Relaxed structures: WMoS2Te2

Biaxial strain was applied to WMoS2Te2 in the (100) plane. Positive strain is tensile. Indices refer to the conventional cell of the ordered crystal (Cm). The atoms and the rest of the lattice relaxed, so that the only stress is the imposed one.

WMoS2Te2 (Cm), relaxed in rev-vdW-DF2 (Quantum ESPRESSO):
{"group": "Cm", "cell": {"a": 14.024, "b": 3.368, "c": 5.785, "beta": 101.75}, "sites": [["Mo", "2a", 0.4997, 0.5, 0.9833], ["S", "2a", 0.1114, 0.5, 0.8888], ["S", "2a", 0.3868, 0, 0.7811], ["Te", "2a", 0.1343, 0, 0.3993], ["Te", "2a", 0.3634, 0.5, 0.2613], ["W", "2a", 0.4983, 0, 0.5175]]}

WMoS2Te2 (Cm), relaxed in LDA (GPAW):
{"group": "Cm", "cell": {"a": 13.742, "b": 3.304, "c": 5.663, "beta": 101.33}, "sites": [["Mo", "2a", 0.4997, 0.5, 0.9852], ["S", "2a", 0.1121, 0.5, 0.8874], ["S", "2a", 0.3861, 0, 0.7828], ["Te", "2a", 0.1352, 0, 0.3974], ["Te", "2a", 0.3625, 0.5, 0.2632], ["W", "2a", 0.4983, 0, 0.5152]]}

WMoS2Te2 (Cm), -0.75% biaxial strain in the (100) plane, relaxed in r2SCAN+D3(BJ) (VASP):
{"group": "Cm", "cell": {"a": 14.071, "b": 3.335, "c": 5.733, "beta": 101.49}, "sites": [["Mo", "2a", 0.4996, 0.5, 0.9847], ["S", "2a", 0.1104, 0.5, 0.8878], ["S", "2a", 0.3878, 0, 0.7816], ["Te", "2a", 0.1328, 0, 0.3979], ["Te", "2a", 0.3649, 0.5, 0.2632], ["W", "2a", 0.4984, 0, 0.5161]]}

WMoS2Te2 (Cm), -0.75% biaxial strain in the (100) plane, relaxed in rev-vdW-DF2 (Quantum ESPRESSO):
{"group": "Cm", "cell": {"a": 14.109, "b": 3.343, "c": 5.742, "beta": 101.8}, "sites": [["Mo", "2a", 0.0004, 0, 0.0155], ["S", "2a", 0.1129, 0.5, 0.2199], ["S", "2a", 0.3889, 0, 0.1103], ["Te", "2a", 0.1369, 0, 0.7399], ["Te", "2a", 0.3654, 0.5, 0.5994], ["W", "2a", 0.0016, 0.5, 0.4837]]}

WMoS2Te2 (Cm), -0.75% biaxial strain in the (100) plane, relaxed in LDA (GPAW):
{"group": "Cm", "cell": {"a": 13.835, "b": 3.279, "c": 5.62, "beta": 101.36}, "sites": [["Mo", "2a", 0.4997, 0.5, 0.9864], ["S", "2a", 0.1117, 0.5, 0.8883], ["S", "2a", 0.3864, 0, 0.7819], ["Te", "2a", 0.1354, 0, 0.3986], ["Te", "2a", 0.3623, 0.5, 0.2621], ["W", "2a", 0.4983, 0, 0.514]]}

WMoS2Te2 (Cm), +0.75% biaxial strain in the (100) plane, relaxed in r2SCAN+D3(BJ) (VASP):
{"group": "Cm", "cell": {"a": 13.926, "b": 3.386, "c": 5.82, "beta": 101.48}, "sites": [["Mo", "2a", 0.0004, 0, 0.0176], ["S", "2a", 0.1127, 0.5, 0.2171], ["S", "2a", 0.3891, 0, 0.1136], ["Te", "2a", 0.1345, 0, 0.7348], ["Te", "2a", 0.3678, 0.5, 0.6039], ["W", "2a", 0.0017, 0.5, 0.4815]]}

WMoS2Te2 (Cm), +0.75% biaxial strain in the (100) plane, relaxed in rev-vdW-DF2 (Quantum ESPRESSO):
{"group": "Cm", "cell": {"a": 13.941, "b": 3.393, "c": 5.828, "beta": 101.71}, "sites": [["Mo", "2a", 0.4997, 0.5, 0.9821], ["S", "2a", 0.1117, 0.5, 0.8879], ["S", "2a", 0.3865, 0, 0.7819], ["Te", "2a", 0.134, 0, 0.3982], ["Te", "2a", 0.3637, 0.5, 0.2625], ["W", "2a", 0.4983, 0, 0.5187]]}

WMoS2Te2 (Cm), +0.75% biaxial strain in the (100) plane, relaxed in LDA (GPAW):
{"group": "Cm", "cell": {"a": 13.662, "b": 3.329, "c": 5.705, "beta": 101.37}, "sites": [["Mo", "2a", 0.4998, 0.5, 0.9842], ["S", "2a", 0.1124, 0.5, 0.8869], ["S", "2a", 0.3858, 0, 0.7833], ["Te", "2a", 0.135, 0, 0.3968], ["Te", "2a", 0.3627, 0.5, 0.2638], ["W", "2a", 0.4982, 0, 0.5163]]}

WMoS2Te2 (Cm), +1.5% biaxial strain in the (100) plane, relaxed in r2SCAN+D3(BJ) (VASP):
{"group": "Cm", "cell": {"a": 13.855, "b": 3.411, "c": 5.863, "beta": 101.5}, "sites": [["Mo", "2a", 0.4997, 0.5, 0.9812], ["S", "2a", 0.1111, 0.5, 0.8858], ["S", "2a", 0.3871, 0, 0.7834], ["Te", "2a", 0.1319, 0, 0.3953], ["Te", "2a", 0.3658, 0.5, 0.2661], ["W", "2a", 0.4983, 0, 0.5196]]}

WMoS2Te2 (Cm), +1.5% biaxial strain in the (100) plane, relaxed in rev-vdW-DF2 (Quantum ESPRESSO):
{"group": "Cm", "cell": {"a": 13.848, "b": 3.419, "c": 5.872, "beta": 101.7}, "sites": [["Mo", "2a", 0.4998, 0.5, 0.9809], ["S", "2a", 0.1122, 0.5, 0.8871], ["S", "2a", 0.3861, 0, 0.7826], ["Te", "2a", 0.1338, 0, 0.3972], ["Te", "2a", 0.3638, 0.5, 0.2635], ["W", "2a", 0.4982, 0, 0.5199]]}

WMoS2Te2 (Cm), +1.5% biaxial strain in the (100) plane, relaxed in LDA (GPAW):
{"group": "Cm", "cell": {"a": 13.577, "b": 3.353, "c": 5.748, "beta": 101.42}, "sites": [["Mo", "2a", 0.4998, 0.5, 0.9831], ["S", "2a", 0.1128, 0.5, 0.8865], ["S", "2a", 0.3855, 0, 0.7837], ["Te", "2a", 0.1348, 0, 0.3962], ["Te", "2a", 0.3628, 0.5, 0.2645], ["W", "2a", 0.4982, 0, 0.5174]]}

WMoS2Te2 (Cm), +1.5% biaxial strain in the (100) plane, other dimensions held, relaxed in r2SCAN+D3(BJ) (VASP):
{"group": "Cm", "cell": {"a": 14.006, "b": 3.411, "c": 5.863, "beta": 101.64}, "sites": [["Mo", "2a", 0.4996, 0.5, 0.9814], ["S", "2a", 0.11, 0.5, 0.8866], ["S", "2a", 0.3882, 0, 0.7825], ["Te", "2a", 0.1308, 0, 0.3959], ["Te", "2a", 0.367, 0.5, 0.2655], ["W", "2a", 0.4984, 0, 0.5194]]}

WMoS2Te2 (Cm), +1.5% biaxial strain in the (100) plane, other dimensions held, relaxed in rev-vdW-DF2 (Quantum ESPRESSO):
{"group": "Cm", "cell": {"a": 14.033, "b": 3.419, "c": 5.872, "beta": 101.92}, "sites": [["Mo", "2a", 0.4996, 0.5, 0.9811], ["S", "2a", 0.1107, 0.5, 0.8884], ["S", "2a", 0.3875, 0, 0.7813], ["Te", "2a", 0.1325, 0, 0.3982], ["Te", "2a", 0.3653, 0.5, 0.2626], ["W", "2a", 0.4983, 0, 0.5197]]}

WMoS2Te2 (Cm), +1.5% biaxial strain in the (100) plane, other dimensions held, relaxed in LDA (GPAW):
{"group": "Cm", "cell": {"a": 13.756, "b": 3.353, "c": 5.748, "beta": 101.52}, "sites": [["Mo", "2a", 0.4997, 0.5, 0.9832], ["S", "2a", 0.1113, 0.5, 0.8873], ["S", "2a", 0.3869, 0, 0.7829], ["Te", "2a", 0.1333, 0, 0.3964], ["Te", "2a", 0.3644, 0.5, 0.2642], ["W", "2a", 0.4983, 0, 0.5173]]}
